Crystal record: Na2ZrF6 (P-31m)

The starting structure is a calculated one from the Alexandria database (agm002148666).

VASP relaxed the cell in PBEsol, with PBE PAW potentials (F, Na_pv, Zr_sv), a 520 eV cutoff, Gaussian smearing of 0.02 eV. That geometry also served for the hybrid HSE06 (VASP). A copy was also relaxed with the machine-learned potential PET-MAD-S 1.6 and r2SCAN (GPAW).

Computing times, on virtual CPUs of a shared AMD EPYC server
Method | k-points | One run
PBEsol (VASP) | 5×5×5 | not given
r2SCAN (GPAW) | 5×5×5 | 4.1 min on 2 CPUs
MS-B86bl (VASP) | 5×5×5 | not given
DD-r2SCANH (VASP) | 3×3×3 | not given
HSE06 (VASP) | 3×3×3 | not given
RPA@r2SCAN (VASP) | n/a | not given
HSE06+BSE (VASP) | 4×4×4 | not given
PET-MAD-S 1.6 | n/a | under 1 s on 1 CPU
One run is the wall time to compute the 9-atom cell from scratch, at fixed geometry with those k-points, plus any analysis of its bands, orbitals and charges, which differs between methods. One run of DD-r2SCANH (VASP) leaves out the run for its permittivity. The time of a method with +BSE in its name includes its semilocal bands and screening, but not the run whose gap it borrows. The RPA's time for a cell covers about twenty starts of its program, on the primitive cell and several k-meshes, which count as one run.

data_Na2ZrF6
_symmetry_space_group_name_H-M 'P-31m'
_symmetry_Int_Tables_number 162
_cell_length_a 5.505
_cell_length_b 5.505
_cell_length_c 4.807
_cell_angle_alpha 90
_cell_angle_beta 90
_cell_angle_gamma 120
loop_
_atom_site_label
_atom_site_fract_x
_atom_site_fract_y
_atom_site_fract_z
F1 0 0.3003 0.2586
Na1 0.3333 0.6667 0
Zr1 0 0 0.5

Na has 6 F at 2.30 Å; Zr has 6 F at 2.02 Å.

Property | Method and value
Band gap (eV) | PBEsol gives 7.09, HSE06 gives 9.37, r2SCAN gives 7.85
Formation energy (eV/atom) | PBEsol gives −3.373, PET-MAD-S 1.6 gives −3.655, r2SCAN gives −3.632
Volume per atom (Å³) | PBEsol gives 14.02, PET-MAD-S 1.6 gives 13.77, r2SCAN gives 13.88
Mean static permittivity | PBEsol gives 6.1
Bulk modulus (GPa) | PBEsol gives 44, PET-MAD-S 1.6 gives 48
Harmonic-mean electron mass (m_e) | r2SCAN gives 6.263

In PBEsol the gap is nearly direct; the valence edge is mainly F p; the conduction edge is mainly Zr d. The hybrid DD-r2SCANH in the program VASP disagrees on the band gap, giving 13.27 eV. Excitons were added by the Bethe-Salpeter equation (HSE06+BSE, in VASP), on PBEsol bands moved rigidly to the gap of HSE06. In tests, such excitons' binding energies lay up to 35% above those of published calculations. The ions are held still. In a polar crystal their screening weakens the real binding, at times severalfold if it is well under 1 eV. The equation's k-mesh and limited bands can put its refractive index 5% off, or 10% near the absorption edge. HSE06's gap is often 1 to 3 eV too narrow in a wide-gap crystal, and about 1 eV in a thin film, which puts the excitons too low by as much, and an index up to 15% too high. In HSE06+BSE, the lowest direct exciton's binding energy is 3.85 eV, the lowest bright exciton's energy is 6.10 eV and the mean refractive index at 589 nm is 1.52. The binding energy counts from the smallest direct gap, and that exciton is dark or weak.

At 0 K, PBEsol finds no imaginary vibration at the zone centre. The RPA's numerical error is about 5 meV per atom in a crystal with a clear gap and 15 in one without, or at times three times that, so it doesn't resolve smaller differences. In RPA@r2SCAN (VASP), at the PBEsol geometry and so with some strain energy, this crystal's formation energy from the elements is −3.539 eV/atom.